Relaxed structures: Mn2IrSi

In Mn2IrSi, one Si atom in 8 was replaced by Ge or As. All runs used one cell of 32 atoms, in which the atoms and the lattice relaxed.

Mn2IrSi (F-43m), spin-polarized, relaxed in r2SCAN (doubtful):
{"group": "F-43m", "cell": {"a": 5.808}, "sites": [["Ir", "4b", 0, 0, 0.5], ["Mn", "4a", 0, 0, 0], ["Mn", "4d", 0.25, 0.25, 0.75], ["Si", "4c", 0.25, 0.25, 0.25]]}

Ge substituting for Si in Mn2IrSi (F-43m), 1 in 8, spin-polarized, relaxed in PBEsol:
{"group": "F-43m", "cell": {"a": 11.547}, "sites": [["Ge", "4a", 0, 0, 0], ["Ir", "16e", 0.1249, 0.1249, 0.3751], ["Ir", "16e", 0.1271, 0.1271, 0.8729], ["Mn", "4c", 0.25, 0.25, 0.25], ["Mn", "4d", 0.25, 0.25, 0.75], ["Mn", "16e", 0.1249, 0.1249, 0.6249], ["Mn", "16e", 0.1267, 0.1267, 0.1267], ["Mn", "24f", 0, 0, 0.2501], ["Si", "4b", 0, 0, 0.5], ["Si", "24g", 0.0008, 0.25, 0.25]]}

Ge substituting for Si in Mn2IrSi (F-43m), 1 in 8, spin-polarized, relaxed in r2SCAN (doubtful):
{"group": "F-43m", "cell": {"a": 11.942}, "sites": [["Ge", "4a", 0, 0, 0], ["Ir", "16e", 0.1216, 0.1216, 0.3784], ["Ir", "16e", 0.1295, 0.1295, 0.8705], ["Mn", "4c", 0.25, 0.25, 0.25], ["Mn", "4d", 0.25, 0.25, 0.75], ["Mn", "16e", 0.1255, 0.1255, 0.1255], ["Mn", "16e", 0.1259, 0.1259, 0.6259], ["Mn", "24f", 0, 0, 0.2436], ["Si", "4b", 0, 0, 0.5], ["Si", "24g", 0.0117, 0.25, 0.25]]}

As substituting for Si in Mn2IrSi (F-43m), 1 in 8, spin-polarized, relaxed in PBEsol:
{"group": "F-43m", "cell": {"a": 11.553}, "sites": [["As", "4a", 0, 0, 0], ["Ir", "16e", 0.125, 0.125, 0.375], ["Ir", "16e", 0.1276, 0.1276, 0.8724], ["Mn", "4c", 0.25, 0.25, 0.25], ["Mn", "4d", 0.25, 0.25, 0.75], ["Mn", "16e", 0.1238, 0.1238, 0.1238], ["Mn", "16e", 0.1247, 0.1247, 0.6247], ["Mn", "24f", 0, 0, 0.2511], ["Si", "4b", 0, 0, 0.5], ["Si", "24g", 0.0015, 0.25, 0.25]]}

As substituting for Si in Mn2IrSi (F-43m), 1 in 8, spin-polarized, relaxed in r2SCAN (doubtful):
{"group": "F-43m", "cell": {"a": 11.882}, "sites": [["As", "4a", 0, 0, 0], ["Ir", "16e", 0.1218, 0.1218, 0.3782], ["Ir", "16e", 0.1316, 0.1316, 0.8684], ["Mn", "4c", 0.25, 0.25, 0.25], ["Mn", "4d", 0.25, 0.25, 0.75], ["Mn", "16e", 0.1255, 0.1255, 0.1255], ["Mn", "16e", 0.1257, 0.1257, 0.6257], ["Mn", "24f", 0, 0, 0.2421], ["Si", "4b", 0, 0, 0.5], ["Si", "24g", 0.0146, 0.25, 0.25]]}
